Relaxed structures: C4H5F3O3

In C4H5F3O3 at 6 GPa, every F atom was replaced by Cl, Br or I. Each began in the structure of C4H5F3O3, and the atoms and the lattice relaxed at 6 GPa within its symmetry.

C4H5F3O3 (P-1), at 6 GPa, relaxed in r2SCAN+D3(BJ) (our DFT code):
{"group": "P-1", "cell": {"a": 5.517, "b": 5.567, "c": 8.69, "alpha": 81.74, "beta": 83.83, "gamma": 61.4}, "sites": [["C", "2i", 0.0652, 0.6597, 0.1567], ["C", "2i", 0.2008, 0.7114, 0.2831], ["C", "2i", 0.3328, 0.8881, 0.216], ["C", "2i", 0.4022, 0.4297, 0.3585], ["F", "2i", 0.0497, 0.4975, 0.7788], ["F", "2i", 0.138, 0.1046, 0.9054], ["F", "2i", 0.2412, 0.5331, 0.0417], ["H", "2i", 0.091, 0.2652, 0.5547], ["H", "2i", 0.1733, 0.0849, 0.1692], ["H", "2i", 0.239, 0.8767, 0.6711], ["H", "2i", 0.4332, 0.9158, 0.3074], ["H", "2i", 0.4824, 0.7922, 0.1238], ["O", "2i", 0.0089, 0.1502, 0.6067], ["O", "2i", 0.3463, 0.3345, 0.4844], ["O", "2i", 0.3755, 0.6933, 0.7259]]}

C4H5F3O3 (P-1), at 6 GPa, relaxed in r2SCAN+D3(BJ)-ATM+SOC (our DFT code):
{"group": "P-1", "cell": {"a": 5.52, "b": 5.6, "c": 8.696, "alpha": 82.24, "beta": 84.0, "gamma": 61.03}, "sites": [["C", "2i", 0.0638, 0.6611, 0.1562], ["C", "2i", 0.1967, 0.7133, 0.2839], ["C", "2i", 0.3271, 0.8898, 0.2189], ["C", "2i", 0.4, 0.4328, 0.3585], ["F", "2i", 0.0513, 0.4946, 0.781], ["F", "2i", 0.1398, 0.1042, 0.9064], ["F", "2i", 0.2426, 0.5333, 0.042], ["H", "2i", 0.0964, 0.2636, 0.5553], ["H", "2i", 0.1666, 0.0853, 0.1718], ["H", "2i", 0.2412, 0.8745, 0.6709], ["H", "2i", 0.4246, 0.9192, 0.3113], ["H", "2i", 0.4796, 0.7935, 0.1275], ["O", "2i", 0.0155, 0.1487, 0.6063], ["O", "2i", 0.3445, 0.3386, 0.4838], ["O", "2i", 0.3763, 0.6906, 0.7255]]}

C4H5Cl3O3 (P-1), at 6 GPa, relaxed in HSE06+D3 (VASP):
{"group": "P-1", "cell": {"a": 5.532, "b": 6.3, "c": 9.326, "alpha": 94.43, "beta": 99.18, "gamma": 110.58}, "sites": [["C", "2i", 0.1529, 0.9129, 0.2513], ["C", "2i", 0.3111, 0.1595, 0.3148], ["C", "2i", 0.332, 0.3158, 0.1917], ["C", "2i", 0.4084, 0.8023, 0.6085], ["Cl", "2i", 0.0259, 0.3353, 0.1307], ["Cl", "2i", 0.4251, 0.1996, 0.0433], ["Cl", "2i", 0.4381, 0.4104, 0.7433], ["H", "2i", 0.028, 0.0996, 0.8204], ["H", "2i", 0.1071, 0.8129, 0.3397], ["H", "2i", 0.113, 0.8818, 0.6223], ["H", "2i", 0.253, 0.3909, 0.4533], ["H", "2i", 0.2612, 0.8408, 0.1887], ["O", "2i", 0.1831, 0.2241, 0.4183], ["O", "2i", 0.2873, 0.6524, 0.5047], ["O", "2i", 0.3104, 0.9414, 0.6634]]}

C4H5Cl3O3 (P-1), at 6 GPa, relaxed in rVV10 (our DFT code):
{"group": "P-1", "cell": {"a": 5.562, "b": 6.335, "c": 9.264, "alpha": 94.54, "beta": 98.74, "gamma": 110.84}, "sites": [["C", "2i", 0.1522, 0.9084, 0.2487], ["C", "2i", 0.312, 0.1555, 0.3145], ["C", "2i", 0.332, 0.3157, 0.192], ["C", "2i", 0.4062, 0.8053, 0.6091], ["Cl", "2i", 0.0203, 0.3337, 0.1302], ["Cl", "2i", 0.4293, 0.2029, 0.0382], ["Cl", "2i", 0.4384, 0.4066, 0.7398], ["H", "2i", 0.0286, 0.103, 0.8228], ["H", "2i", 0.1057, 0.806, 0.3376], ["H", "2i", 0.1132, 0.8886, 0.6219], ["H", "2i", 0.2516, 0.3867, 0.4557], ["H", "2i", 0.2601, 0.8374, 0.1837], ["O", "2i", 0.1834, 0.2178, 0.4226], ["O", "2i", 0.2804, 0.6524, 0.5055], ["O", "2i", 0.3115, 0.949, 0.665]]}

C4H5Cl3O3 (P-1), at 6 GPa, relaxed in r2SCAN+D3(BJ) (our DFT code):
{"group": "P-1", "cell": {"a": 5.51, "b": 6.337, "c": 9.204, "alpha": 94.7, "beta": 98.18, "gamma": 110.64}, "sites": [["C", "2i", 0.1517, 0.9125, 0.2512], ["C", "2i", 0.3107, 0.1575, 0.3161], ["C", "2i", 0.3327, 0.3155, 0.1929], ["C", "2i", 0.4081, 0.805, 0.6084], ["Cl", "2i", 0.0235, 0.336, 0.1331], ["Cl", "2i", 0.4279, 0.2004, 0.0397], ["Cl", "2i", 0.4362, 0.4109, 0.7406], ["H", "2i", 0.0275, 0.098, 0.8207], ["H", "2i", 0.1027, 0.8129, 0.3406], ["H", "2i", 0.1169, 0.8887, 0.6212], ["H", "2i", 0.251, 0.3878, 0.4558], ["H", "2i", 0.2611, 0.8405, 0.1874], ["O", "2i", 0.1817, 0.2213, 0.4228], ["O", "2i", 0.284, 0.6531, 0.5063], ["O", "2i", 0.3137, 0.9488, 0.6631]]}

C4H5Cl3O3 (P-1), at 6 GPa, relaxed in r2SCAN+D3(BJ)-ATM+SOC (our DFT code):
{"group": "P-1", "cell": {"a": 5.519, "b": 6.335, "c": 9.234, "alpha": 94.71, "beta": 98.37, "gamma": 110.56}, "sites": [["C", "2i", 0.1526, 0.9128, 0.2507], ["C", "2i", 0.3115, 0.1577, 0.3156], ["C", "2i", 0.3331, 0.3158, 0.1927], ["C", "2i", 0.4075, 0.8048, 0.6087], ["Cl", "2i", 0.0243, 0.3367, 0.1329], ["Cl", "2i", 0.4278, 0.2008, 0.04], ["Cl", "2i", 0.4359, 0.4106, 0.7404], ["H", "2i", 0.0268, 0.0976, 0.8209], ["H", "2i", 0.1044, 0.8131, 0.3398], ["H", "2i", 0.1157, 0.8872, 0.6222], ["H", "2i", 0.2526, 0.3881, 0.4551], ["H", "2i", 0.2616, 0.8408, 0.1869], ["O", "2i", 0.1829, 0.2217, 0.4219], ["O", "2i", 0.2845, 0.6538, 0.5061], ["O", "2i", 0.3123, 0.9474, 0.6641]]}

C4H5Br3O3 (P-1), at 6 GPa, relaxed in HSE06+D3 (VASP):
{"group": "P-1", "cell": {"a": 5.739, "b": 6.325, "c": 10.19, "alpha": 88.84, "beta": 76.6, "gamma": 64.69}, "sites": [["Br", "2i", 0.0701, 0.1788, 0.8753], ["Br", "2i", 0.3446, 0.9563, 0.2822], ["Br", "2i", 0.4551, 0.2723, 0.0653], ["C", "2i", 0.2334, 0.6305, 0.7568], ["C", "2i", 0.3541, 0.3715, 0.4018], ["C", "2i", 0.3694, 0.7754, 0.6882], ["C", "2i", 0.4077, 0.9218, 0.7966], ["H", "2i", 0.0196, 0.6261, 0.4113], ["H", "2i", 0.0586, 0.7402, 0.8348], ["H", "2i", 0.1726, 0.5593, 0.6825], ["H", "2i", 0.3041, 0.0063, 0.5545], ["H", "2i", 0.3655, 0.4864, 0.8017], ["O", "2i", 0.2084, 0.5611, 0.3554], ["O", "2i", 0.2143, 0.9218, 0.6077], ["O", "2i", 0.2786, 0.3034, 0.5103]]}

C4H5Br3O3 (P-1), at 6 GPa, relaxed in rVV10 (our DFT code):
{"group": "P-1", "cell": {"a": 5.757, "b": 6.341, "c": 10.156, "alpha": 89.43, "beta": 77.3, "gamma": 64.36}, "sites": [["Br", "2i", 0.0599, 0.1848, 0.8765], ["Br", "2i", 0.3456, 0.9564, 0.2832], ["Br", "2i", 0.4506, 0.2766, 0.0628], ["C", "2i", 0.2256, 0.629, 0.7588], ["C", "2i", 0.3587, 0.3787, 0.4038], ["C", "2i", 0.3638, 0.7701, 0.6873], ["C", "2i", 0.404, 0.9208, 0.7956], ["H", "2i", 0.0211, 0.636, 0.4132], ["H", "2i", 0.054, 0.7421, 0.8386], ["H", "2i", 0.1584, 0.5586, 0.6855], ["H", "2i", 0.3119, 0.9752, 0.5386], ["H", "2i", 0.3599, 0.4831, 0.8033], ["O", "2i", 0.2052, 0.9182, 0.6047], ["O", "2i", 0.2107, 0.5722, 0.3572], ["O", "2i", 0.2839, 0.3067, 0.5113]]}

C4H5Br3O3 (P-1), at 6 GPa, relaxed in r2SCAN+D3(BJ) (our DFT code):
{"group": "P-1", "cell": {"a": 5.733, "b": 6.317, "c": 10.124, "alpha": 89.33, "beta": 77.15, "gamma": 64.36}, "sites": [["Br", "2i", 0.0644, 0.1831, 0.8752], ["Br", "2i", 0.3465, 0.9561, 0.2831], ["Br", "2i", 0.4525, 0.274, 0.0644], ["C", "2i", 0.2275, 0.632, 0.7579], ["C", "2i", 0.3565, 0.3762, 0.4033], ["C", "2i", 0.3658, 0.773, 0.6871], ["C", "2i", 0.4057, 0.9217, 0.796], ["H", "2i", 0.0222, 0.6322, 0.4126], ["H", "2i", 0.0571, 0.7446, 0.8378], ["H", "2i", 0.159, 0.5643, 0.6847], ["H", "2i", 0.3107, 0.9905, 0.5469], ["H", "2i", 0.3614, 0.4855, 0.8013], ["O", "2i", 0.2102, 0.9207, 0.6055], ["O", "2i", 0.2106, 0.568, 0.3568], ["O", "2i", 0.2811, 0.3062, 0.5106]]}

C4H5Br3O3 (P-1), at 6 GPa, relaxed in r2SCAN+D3(BJ)-ATM+SOC (our DFT code):
{"group": "P-1", "cell": {"a": 5.744, "b": 6.323, "c": 10.153, "alpha": 89.15, "beta": 76.91, "gamma": 64.47}, "sites": [["Br", "2i", 0.0654, 0.1825, 0.8757], ["Br", "2i", 0.3461, 0.9554, 0.2834], ["Br", "2i", 0.4529, 0.2739, 0.0645], ["C", "2i", 0.2281, 0.6327, 0.7575], ["C", "2i", 0.356, 0.3747, 0.4028], ["C", "2i", 0.3667, 0.7742, 0.6875], ["C", "2i", 0.4063, 0.922, 0.7962], ["H", "2i", 0.0226, 0.6296, 0.4119], ["H", "2i", 0.0567, 0.7449, 0.8368], ["H", "2i", 0.1616, 0.5647, 0.684], ["H", "2i", 0.309, 0.9985, 0.5509], ["H", "2i", 0.3607, 0.4868, 0.8014], ["O", "2i", 0.2106, 0.5653, 0.3557], ["O", "2i", 0.212, 0.9222, 0.6062], ["O", "2i", 0.2801, 0.3062, 0.5106]]}

C4H5I3O3 (P-1), at 6 GPa, relaxed in HSE06+D3 (VASP):
{"group": "P-1", "cell": {"a": 6.202, "b": 6.527, "c": 10.761, "alpha": 76.39, "beta": 73.81, "gamma": 63.59}, "sites": [["C", "2i", 0.0238, 0.6346, 0.2439], ["C", "2i", 0.0908, 0.7673, 0.3134], ["C", "2i", 0.2236, 0.9123, 0.2145], ["C", "2i", 0.2625, 0.6099, 0.4051], ["H", "2i", 0.0682, 0.2522, 0.8345], ["H", "2i", 0.0941, 0.1098, 0.5232], ["H", "2i", 0.0992, 0.4347, 0.687], ["H", "2i", 0.1857, 0.4928, 0.2036], ["H", "2i", 0.4059, 0.6064, 0.5931], ["I", "2i", 0.0503, 0.7901, 0.8681], ["I", "2i", 0.4129, 0.0193, 0.3057], ["I", "2i", 0.4896, 0.7237, 0.0627], ["O", "2i", 0.1195, 0.0833, 0.6119], ["O", "2i", 0.2087, 0.6461, 0.5191], ["O", "2i", 0.4632, 0.4518, 0.3532]]}

C4H5I3O3 (P-1), at 6 GPa, relaxed in rVV10 (our DFT code):
{"group": "P-1", "cell": {"a": 6.26, "b": 6.55, "c": 10.809, "alpha": 89.68, "beta": 73.37, "gamma": 63.58}, "sites": [["C", "2i", 0.2671, 0.6312, 0.7555], ["C", "2i", 0.3351, 0.3942, 0.4087], ["C", "2i", 0.4023, 0.7629, 0.6845], ["C", "2i", 0.4372, 0.9119, 0.7833], ["H", "2i", 0.0033, 0.6139, 0.4102], ["H", "2i", 0.1015, 0.745, 0.8368], ["H", "2i", 0.2072, 0.5639, 0.6875], ["H", "2i", 0.377, 0.8939, 0.5214], ["H", "2i", 0.3919, 0.4871, 0.7932], ["I", "2i", 0.0765, 0.2192, 0.8667], ["I", "2i", 0.274, 0.9862, 0.3076], ["I", "2i", 0.4487, 0.2776, 0.0599], ["O", "2i", 0.1875, 0.5575, 0.3569], ["O", "2i", 0.2617, 0.9122, 0.6096], ["O", "2i", 0.2718, 0.3522, 0.5216]]}

C4H5I3O3 (P-1), at 6 GPa, relaxed in r2SCAN+D3(BJ) (our DFT code):
{"group": "P-1", "cell": {"a": 6.229, "b": 6.511, "c": 10.737, "alpha": 76.49, "beta": 74.07, "gamma": 63.77}, "sites": [["C", "2i", 0.0235, 0.6376, 0.2431], ["C", "2i", 0.0924, 0.769, 0.3135], ["C", "2i", 0.2248, 0.9149, 0.215], ["C", "2i", 0.2637, 0.6093, 0.4052], ["H", "2i", 0.0675, 0.2482, 0.8354], ["H", "2i", 0.0889, 0.1121, 0.5222], ["H", "2i", 0.0994, 0.431, 0.6879], ["H", "2i", 0.1837, 0.4955, 0.2029], ["H", "2i", 0.4068, 0.6039, 0.5936], ["I", "2i", 0.051, 0.784, 0.8677], ["I", "2i", 0.4164, 0.0198, 0.3093], ["I", "2i", 0.4903, 0.7244, 0.0613], ["O", "2i", 0.1153, 0.0804, 0.6114], ["O", "2i", 0.2096, 0.641, 0.5201], ["O", "2i", 0.4642, 0.4543, 0.3515]]}

C4H5I3O3 (P-1), at 6 GPa, relaxed in r2SCAN+D3(BJ)-ATM+SOC (our DFT code):
{"group": "P-1", "cell": {"a": 6.237, "b": 6.527, "c": 10.752, "alpha": 76.48, "beta": 74.06, "gamma": 63.77}, "sites": [["C", "2i", 0.0242, 0.6369, 0.2432], ["C", "2i", 0.0926, 0.7681, 0.3136], ["C", "2i", 0.2247, 0.9139, 0.2154], ["C", "2i", 0.2637, 0.6091, 0.4052], ["H", "2i", 0.0672, 0.2491, 0.8351], ["H", "2i", 0.0882, 0.1121, 0.5227], ["H", "2i", 0.0982, 0.4322, 0.6879], ["H", "2i", 0.1844, 0.4955, 0.2028], ["H", "2i", 0.4076, 0.6041, 0.5933], ["I", "2i", 0.0513, 0.785, 0.8675], ["I", "2i", 0.4161, 0.0192, 0.3096], ["I", "2i", 0.491, 0.7243, 0.0614], ["O", "2i", 0.1151, 0.082, 0.6114], ["O", "2i", 0.2103, 0.6416, 0.5199], ["O", "2i", 0.4637, 0.4539, 0.3518]]}
